Computed properties of Hf2NbTiO8 (Pmm2)

This crystal was derived from Hf2ZrTiO8 (Pmm2; itself made from HfO2 by substitution) by replacing Zr by Nb.

VASP relaxed the cell in LDA, with PBE PAW potentials (O, Ti_sv, Nb_sv, Hf_pv), a 520 eV cutoff, Gaussian smearing of 0.1 eV. A copy was also relaxed with the machine-learned potential SevenNet-l3i5.

Computing times, on virtual CPUs of a shared server
Method | k-points | One run
LDA (VASP) | 9×5×6 | 3.4 min on 4 CPUs
SevenNet-l3i5 | n/a | 1.1 s on 1 CPU
One run is the wall time to compute the 12-atom cell from scratch, at fixed geometry with those k-points, plus any analysis of its bands, orbitals and charges, which differs between methods.

A machine-learned potential finds that this structure, once disturbed, distorts and gains at least 73 meV per atom. LDA often misses the gap of magnetic compounds like this one. The spins were started parallel, and another order may lie lower.

The crystal is orthorhombic, Pmm2 (No. 25), with a = 3.484 Å, b = 6.966 Å, c = 5.016 Å. Its sites are O 1a (0, 0, 0.682), 2h (1/2, 0.240, 0.796), 2h (1/2, 0.252, 0.308), 1a (0, 0, 0.197), 1b (0, 1/2, 0.701), 1b (0, 1/2, 0.212); Ti 1d (1/2, 1/2, 0.506); Nb 1c (1/2, 0, 0.493); Hf 2g (0, 0.257, 0.000).

Property | Method and value
Formation energy (eV/atom) | LDA gives −3.525
Spin moment per atom (μB) | LDA gives 0.04
Volume per atom (Å³) | LDA gives 10.14, SevenNet-l3i5 gives 11.06

It has no band gap in LDA, and the states at the Fermi level are mainly Ti d and Nb d.

At 0 K, SevenNet-l3i5 finds it unstable, with imaginary vibration at the zone centre (down to 86i cm⁻¹).